Relaxed structures: TiNiSi2

Films of TiNiSi2 with (100) faces were cut to different thicknesses. Each has the bulk's composition, and bare surfaces. Indices refer to the conventional cell of the ordered crystal (Pmn21). The in-plane lattice was held at the bulk's, and all atoms relaxed.

The (100) surface of TiNiSi2 (Pmn21), 9.5 Å film, relaxed in PBE (VASP):
20
Lattice="5.5232 0 0 0 4.9859 0 0 0 20.6151" pbc="T T F"
Si 4.129 3.121 6.384
Si 0.771 4.406 6.355
Ni 0.556 1.834 6.562
Ti 3.274 0.598 6.71
Ti 2.269 3.17 8.317
Si 1.439 0.687 8.407
Si 4.692 1.816 8.413
Ni 4.966 4.286 8.431
Ti 3.225 0.702 10.308
Ni 0.582 1.85 10.308
Si 3.992 3.23 10.308
Si 0.884 4.241 10.308
Si 1.439 0.687 12.208
Si 4.692 1.816 12.202
Ni 4.966 4.286 12.184
Ti 2.269 3.17 12.298
Ti 3.274 0.598 13.905
Ni 0.556 1.834 14.053
Si 4.129 3.121 14.231
Si 0.771 4.406 14.26
